Relaxed structures: InAlN2

One point defect at a time was put into InAlN2: N vacancy; Al vacancy. The perfect cell has 32 atoms. Its lattice was held, and the atoms relaxed.

A neutral N vacancy in InAlN2 (I-42d), 32-atom cell, spin-polarized, relaxed in PBE (VASP):
{"group": "C2", "cell": {"a": 9.49, "b": 9.49, "c": 10.419, "beta": 117.09}, "sites": [["Al", "4c", 0.0606, 0.4372, 0.8747], ["Al", "4c", 0.063, 0.6856, 0.3752], ["Al", "4c", 0.0631, 0.9357, 0.8762], ["Al", "4c", 0.0714, 0.1966, 0.36], ["In", "4c", 0.1699, 0.9471, 0.6143], ["In", "4c", 0.1861, 0.4365, 0.6232], ["In", "4c", 0.1863, 0.6846, 0.1258], ["In", "4c", 0.1913, 0.1891, 0.123], ["N", "2a", 0, 0.336, 0], ["N", "2a", 0, 0.8352, 0], ["N", "2b", 0, 0.5866, 0.5], ["N", "4c", 0.0977, 0.8122, 0.7489], ["N", "4c", 0.1013, 0.3114, 0.7504], ["N", "4c", 0.102, 0.0605, 0.2466], ["N", "4c", 0.1034, 0.5595, 0.2533], ["N", "4c", 0.2488, 0.5359, 0.9998], ["N", "4c", 0.2495, 0.2858, 0.4999]]}

A neutral Al vacancy in InAlN2 (I-42d), 32-atom cell, spin-polarized, relaxed in PBE (VASP):
{"group": "I-4", "cell": {"a": 6.71, "c": 18.551}, "sites": [["Al", "2a", 0, 0, 0], ["Al", "2c", 0, 0.5, 0.25], ["Al", "2d", 0, 0.5, 0.75], ["Al", "8g", 0.2426, 0.2465, 0.1274], ["In", "4e", 0, 0, 0.2534], ["In", "4f", 0, 0.5, 0.0024], ["In", "8g", 0.247, 0.7496, 0.1256], ["N", "8g", 0.0229, 0.73, 0.81], ["N", "8g", 0.0239, 0.2241, 0.0629], ["N", "8g", 0.0248, 0.2577, 0.572], ["N", "8g", 0.0249, 0.7222, 0.3127]]}
